Computed properties of Nb2Te3Se3 (Pm)

Nb2Te3Se3 was derived from NbS3 (P-1) by replacing S by Te, then replacing 50% of the Te by Se in an ordered pattern.

VASP relaxed the cell in r2SCAN+D3(BJ), with PBE PAW potentials (Se, Nb_sv, Te), a 450 eV cutoff, Gaussian smearing of 0.1 eV. That geometry also served for the hybrid HSE06+D3(BJ) (VASP) and TM (VASP). A copy was also relaxed with rev-vdW-DF2 (VASP).

Computing times, on virtual CPUs of a shared Intel Xeon server
Method | k-points | One run
r2SCAN+D3(BJ) (VASP) | 6×10×4 | not given
r2SCAN+D3(BJ) (GPAW) | 6×10×4 | 2.4 min on 8 CPUs
rev-vdW-DF2 (VASP) | 6×10×4 | not given
r2SCAN+rVV10 (VASP) | 6×10×4 | not given
TM (VASP) | 6×10×4 | not given
HSE06+D3(BJ) (VASP) | 6×10×4 | not given
One run is the wall time to compute the 8-atom cell from scratch, at fixed geometry with those k-points, plus any analysis of its bands, orbitals and charges, which differs between methods. HSE06+D3(BJ) (VASP) takes its exact exchange from every second k-point along each axis.

HSE06+D3(BJ) tends to make a metal's bands too wide and its moments too large, so a GGA is often nearer to measurement. TM is Tao and Mo's meta-GGA, which comes from an expansion of the density matrix. The density of states is a broadened average over interpolated bands, and can be 20% or more from the value at the Fermi level itself.

Method | Formation energy (eV/atom) | Volume per atom (Å³) | Density of states within 0.4 eV of E_F (states/eV per atom)
r2SCAN+D3(BJ) | −0.560 | 24.34 | 0.42
HSE06+D3(BJ) | n/a | n/a | 0.27
rev-vdW-DF2 | −0.485 | 24.30 | 0.48
TM | n/a | n/a | 0.46

It has no band gap in r2SCAN+D3(BJ). It has none in HSE06+D3(BJ) either.

Its r2SCAN+D3(BJ) energy of mixing from NbTe3 and NbSe3 in the P21/m structure is +11 meV/atom.

The crystal is monoclinic (Pm). Its primitive cell in POSCAR format:
Nb2Te3Se3
1.0
5.6372 -0.0002 0.1329
0 3.5892 0.0067
-1.059 -0.018 9.5997
Se Te Nb
3 3 2
Direct
0.0779 0.25 0.8243
0.2386 0.75 0.5397
0.4089 0.75 0.1781
0.9324 0.75 0.1581
0.7324 0.25 0.4514
0.5793 0.25 0.8355
0.2039 0.25 0.3369
0.8265 0.75 0.6759